Relaxed structures: SnPtS2Se2

Biaxial strain was applied to SnPtS2Se2 in the (001) plane. Positive strain is tensile. Indices refer to the conventional cell of the ordered crystal (Pm). On the hexagonal axes of the simpler crystal in which S and Se aren't told apart, (001) is of the type {0001}. The atoms and the rest of the lattice relaxed, so that the only stress is the imposed one.

SnPtS2Se2 (Pm), +1.5% biaxial strain in the (001) plane, relaxed in PBE+D3(BJ) (VASP):
{"group": "Pm", "cell": {"a": 6.511, "b": 3.765, "c": 10.486, "beta": 90.07}, "sites": [["Pt", "1a", 0.0002, 0, 0.0075], ["Pt", "1b", 0.5002, 0.5, 0.0067], ["S", "1a", 0.3339, 0, 0.1155], ["S", "1b", 0.1665, 0.5, 0.3593], ["S", "1b", 0.8332, 0.5, 0.6358], ["S", "1b", 0.8337, 0.5, 0.1152], ["Se", "1a", 0.3334, 0, 0.6515], ["Se", "1a", 0.6664, 0, 0.3427], ["Se", "1a", 0.6672, 0, 0.8863], ["Se", "1b", 0.1657, 0.5, 0.8871], ["Sn", "1a", 0.9995, 0, 0.4963], ["Sn", "1b", 0.5002, 0.5, 0.496]]}

SnPtS2Se2 (Pm), +3% biaxial strain in the (001) plane, relaxed in PBE+D3(BJ) (VASP):
{"group": "Pm", "cell": {"a": 6.607, "b": 3.821, "c": 10.216, "beta": 90.1}, "sites": [["Pt", "1a", 0.0002, 0, 0.0072], ["Pt", "1b", 0.5003, 0.5, 0.0064], ["S", "1a", 0.334, 0, 0.1155], ["S", "1b", 0.1663, 0.5, 0.358], ["S", "1b", 0.8333, 0.5, 0.638], ["S", "1b", 0.8338, 0.5, 0.115], ["Se", "1a", 0.3333, 0, 0.654], ["Se", "1a", 0.6664, 0, 0.341], ["Se", "1a", 0.6671, 0, 0.8857], ["Se", "1b", 0.1658, 0.5, 0.8867], ["Sn", "1a", 0.9995, 0, 0.4965], ["Sn", "1b", 0.5001, 0.5, 0.4961]]}

SnPtS2Se2 (Pm), +4.5% biaxial strain in the (001) plane, relaxed in PBE+D3(BJ) (VASP):
{"group": "Pm", "cell": {"a": 6.703, "b": 3.876, "c": 9.95, "beta": 90.17}, "sites": [["Pt", "1a", 0.0003, 0, 0.0069], ["Pt", "1b", 0.5004, 0.5, 0.0061], ["S", "1a", 0.3344, 0, 0.1155], ["S", "1b", 0.1665, 0.5, 0.3567], ["S", "1b", 0.8329, 0.5, 0.6402], ["S", "1b", 0.8339, 0.5, 0.1148], ["Se", "1a", 0.3334, 0, 0.6562], ["Se", "1a", 0.666, 0, 0.3392], ["Se", "1a", 0.6668, 0, 0.8851], ["Se", "1b", 0.1659, 0.5, 0.8864], ["Sn", "1a", 0.9994, 0, 0.4965], ["Sn", "1b", 0.5, 0.5, 0.4962]]}

SnPtS2Se2 (Pm), +4.5% biaxial strain in the (001) plane, other dimensions held, relaxed in PBE+D3(BJ) (VASP):
{"group": "Pm", "cell": {"a": 6.703, "b": 3.876, "c": 10.809, "beta": 90.04}, "sites": [["Pt", "1a", 0.0003, 0, 0.0055], ["Pt", "1b", 0.5004, 0.5, 0.005], ["S", "1a", 0.3341, 0, 0.1066], ["S", "1b", 0.1671, 0.5, 0.3676], ["S", "1b", 0.8321, 0.5, 0.6302], ["S", "1b", 0.8335, 0.5, 0.1063], ["Se", "1a", 0.334, 0, 0.6464], ["Se", "1a", 0.6657, 0, 0.3504], ["Se", "1a", 0.667, 0, 0.893], ["Se", "1b", 0.1663, 0.5, 0.8937], ["Sn", "1a", 0.9994, 0, 0.4978], ["Sn", "1b", 0.5, 0.5, 0.4975]]}
